Relaxed structures: TiGeO4

In TiGeO4, every Ti atom was replaced by Si, Zr, Sn or Hf. Each began in the structure of TiGeO4, and the atoms and the lattice relaxed within its symmetry.

ZrGeO4 (P21/c), relaxed in r2SCAN (VASP):
{"group": "P2_1/c", "cell": {"a": 5.52, "b": 4.664, "c": 5.499, "beta": 110.98}, "sites": [["Ge", "2a", 0, 0, 0], ["O", "4e", 0.1364, 0.7142, 0.827], ["O", "4e", 0.3277, 0.1674, 0.1261], ["Zr", "2d", 0.5, 0, 0.5]]}

SiGeO4 (P21/c), held on the lattice of TiGeO4, relaxed in r2SCAN (VASP):
{"group": "P2_1/c", "cell": {"a": 5.383, "b": 4.493, "c": 5.357, "beta": 113.43}, "sites": [["Ge", "2a", 0, 0, 0], ["O", "4e", 0.167, 0.6796, 0.8579], ["O", "4e", 0.3559, 0.1977, 0.1687], ["Si", "2d", 0.5, 0, 0.5]]}

SiGeO4 (P21/c), held on the lattice of TiGeO4, relaxed in PBEsol (VASP):
{"group": "P2_1/c", "cell": {"a": 5.384, "b": 4.494, "c": 5.356, "beta": 113.44}, "sites": [["Ge", "2a", 0, 0, 0], ["O", "4e", 0.1669, 0.6793, 0.858], ["O", "4e", 0.3562, 0.1981, 0.1687], ["Si", "2d", 0.5, 0, 0.5]]}
